Magnetic moments of Nd3NiB3C3 (P63/m)

The starting structure is that of Sr3CoC3N3 (P63/m), with Sr replaced by Nd, Co replaced by Ni, N replaced by C, and C replaced by B.

Method
VASP relaxed the atoms and the lattice in PBE, with PBE PAW potentials (B, C, Ni_pv, Nd_3), a 520 eV cutoff, Gaussian smearing of 0.1 eV and 4×4×5 k-points along the computed cell's own vectors. The spins are collinear and spin–orbit coupling is left out, so no moment has an orbital part. An atom's moment is the part within a sphere round it, so the atoms' moments needn't add up to the cell's.

Computing times, on virtual CPUs of a shared server
Method | k-points | Work | Runs | Total CPU time
PBE (VASP) | 4×4×5 | 1 cell of 20 atoms, relaxed | 6 | 65 min
A total includes any relaxation, mostly from another method's geometry, and further runs for band edges, spin states, other properties or references, whose cells and meshes can differ.

The 4f electrons of Nd are frozen in the core, as in Nd³⁺, so no computed moment includes theirs. By Hund's rules the free ion has 3.27 μB, from spin and orbit together, and a crystal's field can lower that. The PBE formation energy is against the pure elements, each relaxed by the same method, and has no fitted corrections. In a test on known compounds, such values lay typically 0.05 eV per atom from measured enthalpies, and over 0.18 in one case of ten. It doesn't show whether the crystal is stable against other compounds.

Structure
The crystal is hexagonal (P63/m). Its 20-atom cell in JSON:
{"lattice_angstrom": [[8.9945, 0.0, 0.0], [-4.4973, 7.7895, 0.0], [0.0, 0.0, 5.3128]], "species": ["B", "B", "B", "B", "B", "B", "C", "C", "C", "C", "C", "C", "Ni", "Ni", "Nd", "Nd", "Nd", "Nd", "Nd", "Nd"], "fractional": [[0.3278, 0.8733, 0.25], [0.1267, 0.4545, 0.25], [0.8733, 0.5455, 0.75], [0.6722, 0.1267, 0.75], [0.5455, 0.6722, 0.25], [0.4545, 0.3278, 0.75], [0.2606, 0.9862, 0.25], [0.0138, 0.2744, 0.25], [0.9862, 0.7256, 0.75], [0.2744, 0.2606, 0.75], [0.7394, 0.0138, 0.75], [0.7256, 0.7394, 0.25], [0.3333, 0.6667, 0.25], [0.6667, 0.3333, 0.75], [0.9789, 0.6825, 0.25], [0.3175, 0.2964, 0.25], [0.6825, 0.7036, 0.75], [0.0211, 0.3175, 0.75], [0.7036, 0.0211, 0.25], [0.2964, 0.9789, 0.75]]}

Spin moments in μB, without the 4f electrons of Nd, in the same order of atoms:
PBE: 0.00 0.00 0.00 0.00 0.00 0.00 0.00 0.00 0.00 0.00 0.00 0.00 0.00 0.00 0.00 0.00 0.00 0.00 0.00 0.00

Results
Net spin moment of the 20-atom cell, without the 4f electrons of Nd: PBE gives 0.00 μB
Formation energy: PBE gives −0.005 eV/atom
Volume: PBE gives 18.61 Å³ per atom

In PBE the state given has no atom with a moment of 0.1 μB or more, and no gap or one of under 0.1 eV. Its spins started with sizes of 1.5 μB on Ni. The crystal was first relaxed from a start with parallel spins, and one other pattern of signs was then tried at that geometry. That ended with much the same moments as the first. An order that wasn't tried may lie lower. The relaxation kept the symmetry of the atoms and their starting spins. Any distortions of under 0.02 Å were then averaged out.